Relaxed structures: CrO2

Films of CrO2 with (100) faces were cut to different thicknesses. Each has the bulk's composition, and bare surfaces. The in-plane lattice was held at the bulk's, and all atoms relaxed.

The (100) surface of CrO2 (P42/mnm), 8.8 Å film, spin-polarized, relaxed in PBEsol (GPAW):
12
Lattice="4.4 0 0 0 2.8946 0 0 0 21.3206" pbc="T T F"
O 0.67 0 6.45
Cr 0.147 1.447 7.389
O 3.431 0 8.084
O 1.314 1.447 8.711
Cr 2.275 0 9.557
O 3.163 1.447 10.362
O 0.963 0 10.959
Cr 0.075 1.447 11.764
O 3.514 0 12.609
O 1.231 1.447 13.237
Cr 2.347 0 13.932
O 2.87 1.447 14.87
